Relaxed structures: MgH2O2

Sheets with different numbers of (0001) layers were taken from layered MgH2O2, stacked as in the bulk. Each sheet stands free in vacuum, and its atoms and in-plane lattice relaxed.

MgH2O2 (P-3m1), relaxed in r2SCAN+D3(BJ) (VASP):
{"group": "P-3m1", "cell": {"a": 3.118, "c": 4.575}, "sites": [["H", "2d", "1/3", "2/3", 0.4373], ["Mg", "1a", 0, 0, 0], ["O", "2d", "1/3", "2/3", 0.2267]]}

MgH2O2 (P-3m1), relaxed in LDA (CP2K):
{"group": "P-3m1", "cell": {"a": 3.131, "c": 4.45}, "sites": [["H", "2d", "1/3", "2/3", 0.4527], ["Mg", "1a", 0, 0, 0], ["O", "2d", "1/3", "2/3", 0.2326]]}

A sheet of MgH2O2 (P-3m1), 1 layer, relaxed in r2SCAN+D3(BJ) (VASP):
5
Lattice="3.1152 0 0 -1.5576 2.6979 0 0 0 17.0322" pbc="T T F"
H 1.558 0.899 6.526
O 1.558 0.899 7.484
Mg 0 0 8.516
O 0 1.799 9.548
H 0 1.799 10.507

A sheet of MgH2O2 (P-3m1), 1 layer, relaxed in rev-vdW-DF2 (VASP):
5
Lattice="3.1497 0 0 -1.5749 2.7277 0 0 0 17.0322" pbc="T T F"
H 1.575 0.909 6.512
O 1.575 0.909 7.481
Mg 0 0 8.516
O 0 1.818 9.552
H 0 1.818 10.52

A sheet of MgH2O2 (P-3m1), 1 layer, relaxed in LDA (CP2K):
5
Lattice="3.1286 0 0 -1.5643 2.7094 0 0 0 17.0322" pbc="T T F"
H 1.564 0.903 6.527
O 1.564 0.903 7.494
Mg 0 0 8.516
O 0 1.806 9.538
H 0 1.806 10.505

A sheet of MgH2O2 (P-3m1), 2 layers, relaxed in r2SCAN+D3(BJ) (VASP):
10
Lattice="3.1161 0 0 -1.5581 2.6986 0 0 0 21.6817" pbc="T T F"
H 1.558 0.9 6.546
O 1.558 0.9 7.504
Mg 0 0 8.534
O 0 1.799 9.575
H 0 1.799 10.538
H 1.558 0.9 11.144
O 1.558 0.9 12.107
Mg 0 0 13.147
O 0 1.799 14.178
H 0 1.799 15.136

A sheet of MgH2O2 (P-3m1), 2 layers, relaxed in rev-vdW-DF2 (VASP):
10
Lattice="3.152 0 0 -1.576 2.7297 0 0 0 21.6817" pbc="T T F"
H 1.576 0.91 6.499
O 1.576 0.91 7.467
Mg 0 0 8.5
O 0 1.82 9.545
H 0 1.82 10.52
H 1.576 0.91 11.162
O 1.576 0.91 12.136
Mg 0 0 13.182
O 0 1.82 14.214
H 0 1.82 15.183

A sheet of MgH2O2 (P-3m1), 2 layers, relaxed in LDA (CP2K):
10
Lattice="3.1291 0 0 -1.5646 2.7099 0 0 0 21.6817" pbc="T T F"
H 1.565 0.903 6.619
O 1.565 0.903 7.586
Mg 0 0 8.605
O 0 1.807 9.644
H 0 1.807 10.623
H 1.565 0.903 11.059
O 1.565 0.903 12.038
Mg 0 0 13.076
O 0 1.807 14.096
H 0 1.807 15.063

A sheet of MgH2O2 (P-3m1), 3 layers, relaxed in r2SCAN+D3(BJ) (VASP):
15
Lattice="3.1159 0 0 -1.5579 2.6984 0 0 0 26.3312" pbc="T T F"
H 1.558 0.899 6.567
O 1.558 0.899 7.526
Mg 0 0 8.556
O 0 1.799 9.597
H 0 1.799 10.56
H 1.558 0.899 11.163
O 1.558 0.899 12.127
Mg 0 0 13.166
O 0 1.799 14.205
H 0 1.799 15.168
H 1.558 0.899 15.771
O 1.558 0.899 16.734
Mg 0 0 17.775
O 0 1.799 18.805
H 0 1.799 19.764

A sheet of MgH2O2 (P-3m1), 3 layers, relaxed in rev-vdW-DF2 (VASP):
15
Lattice="3.1529 0 0 -1.5765 2.7305 0 0 0 26.3312" pbc="T T F"
H 1.576 0.91 6.491
O 1.576 0.91 7.46
Mg 0 0 8.493
O 0 1.82 9.538
H 0 1.82 10.512
H 1.576 0.91 11.148
O 1.576 0.91 12.122
Mg 0 0 13.166
O 0 1.82 14.209
H 0 1.82 15.183
H 1.576 0.91 15.819
O 1.576 0.91 16.793
Mg 0 0 17.839
O 0 1.82 18.871
H 0 1.82 19.84

A sheet of MgH2O2 (P-3m1), 3 layers, relaxed in LDA (CP2K):
15
Lattice="3.1297 0 0 -1.5649 2.7104 0 0 0 26.3312" pbc="T T F"
H 1.565 0.903 6.721
O 1.565 0.903 7.688
Mg 0 0 8.708
O 0 1.807 9.745
H 0 1.807 10.724
H 1.565 0.903 11.151
O 1.565 0.903 12.13
Mg 0 0 13.166
O 0 1.807 14.201
H 0 1.807 15.18
H 1.565 0.903 15.607
O 1.565 0.903 16.586
Mg 0 0 17.623
O 0 1.807 18.643
H 0 1.807 19.61
